Relaxed structures: Sn2SiGe3

Films of Sn2SiGe3 with (010) faces were cut to different thicknesses. Hydrogen caps every broken bond. Indices refer to the conventional cell of the ordered crystal (Cm). The in-plane lattice was held at the bulk's, and all atoms relaxed.

Sn2SiGe3 (Cm), relaxed in PBEsol (GPAW):
{"group": "Cm", "cell": {"a": 13.883, "b": 4.193, "c": 5.929, "beta": 115.18}, "sites": [["Ge", "2a", 0.1644, 0.5, 0.1677], ["Ge", "2a", 0.1661, 0, 0.9384], ["Ge", "2a", 0.3258, 0.5, 0.5643], ["Si", "2a", 0.0078, 0.5, 0.2467], ["Sn", "2a", 0.0018, 0, 0.496], ["Sn", "2a", 0.334, 0, 0.8369]]}

The (010) surface of Sn2SiGe3 (Cm), 4.2 Å film, hydrogen-capped, relaxed in PBEsol (GPAW):
24
Lattice="12.5637 -0.0006 0 -0.0103 5.9287 0 0 0 17.9345" pbc="T T F"
H 10.549 0.923 6.423
H 6.237 0.952 6.398
H 8.358 3.473 6.558
H 0.241 3.638 6.84
H 3.932 3.631 6.756
H 2.066 0.946 6.903
Sn 6.266 0.003 7.84
Ge 8.365 4.383 7.827
Sn 10.505 5.888 7.856
Ge 4.058 4.528 8.031
Si 0.118 4.525 8.055
Ge 2.058 5.921 8.142
Ge 8.345 2.956 9.792
Si 6.405 1.56 9.88
Ge 10.345 1.564 9.903
Ge 2.088 1.419 10.107
Sn 4.229 2.924 10.079
Sn 12.542 2.967 10.094
H 8.342 3.91 11.032
H 6.528 0.673 11.095
H 10.219 0.667 11.179
H 2.081 0.509 11.377
H 4.262 3.888 11.512
H 12.513 3.916 11.536

The (010) surface of Sn2SiGe3 (Cm), 6.3 Å film, hydrogen-capped, relaxed in PBEsol (GPAW):
30
Lattice="12.5637 -0.0006 0 -0.0103 5.9287 0 0 0 20.0314" pbc="T T F"
H 10.38 0.927 6.484
H 6.399 0.98 6.51
H 4.057 3.674 6.634
H 0.137 3.67 6.704
H 2.072 0.942 6.78
H 8.339 3.398 6.777
Sn 6.296 0.016 7.943
Si 0.098 4.529 7.946
Ge 4.079 4.535 7.941
Sn 10.475 5.897 7.919
Ge 8.363 4.349 8.02
Ge 2.057 5.901 8.01
Ge 2.082 1.361 10.016
Ge 10.384 1.541 10.016
Si 6.37 1.551 10.016
Sn 4.184 2.943 10.016
Ge 8.349 2.935 10.016
Sn 0.017 2.994 10.016
Ge 8.363 4.349 12.011
Ge 2.057 5.901 12.022
Sn 6.296 0.016 12.089
Si 0.098 4.529 12.086
Ge 4.079 4.535 12.09
Sn 10.475 5.897 12.112
H 2.072 0.942 13.251
H 8.339 3.398 13.255
H 0.137 3.67 13.327
H 4.057 3.674 13.397
H 10.38 0.927 13.548
H 6.399 0.98 13.521

The (010) surface of Sn2SiGe3 (Cm), 8.4 Å film, hydrogen-capped, relaxed in PBEsol (GPAW):
36
Lattice="12.5637 -0.0006 0 -0.0103 5.9287 0 0 0 22.1284" pbc="T T F"
H 10.396 0.893 6.446
H 6.391 0.959 6.479
H 4.014 3.689 6.629
H 0.179 3.673 6.72
H 2.065 0.983 6.849
H 8.339 3.387 6.785
Sn 6.291 0.01 7.922
Ge 4.066 4.54 7.943
Sn 10.482 5.888 7.9
Ge 8.363 4.351 8.021
Si 0.11 4.529 7.962
Ge 2.055 5.917 8.06
Si 6.368 1.549 9.993
Ge 10.384 1.542 9.991
Sn 4.187 2.95 10.022
Ge 8.347 2.931 10.017
Sn 0.017 2.999 10.039
Ge 2.085 1.359 10.085
Ge 8.362 4.323 12.044
Sn 6.304 0.034 12.09
Si 0.081 4.514 12.135
Ge 4.097 4.507 12.138
Ge 2.06 5.896 12.112
Sn 10.464 5.914 12.107
Ge 2.086 1.387 14.108
Ge 8.342 2.953 14.069
Si 6.397 1.565 14.166
Ge 10.353 1.576 14.185
Sn 4.205 2.924 14.229
Sn 0.004 2.975 14.206
H 2.062 0.423 15.343
H 8.342 3.947 15.28
H 6.466 0.709 15.409
H 10.301 0.725 15.499
H 0.104 3.924 15.65
H 4.109 3.857 15.683
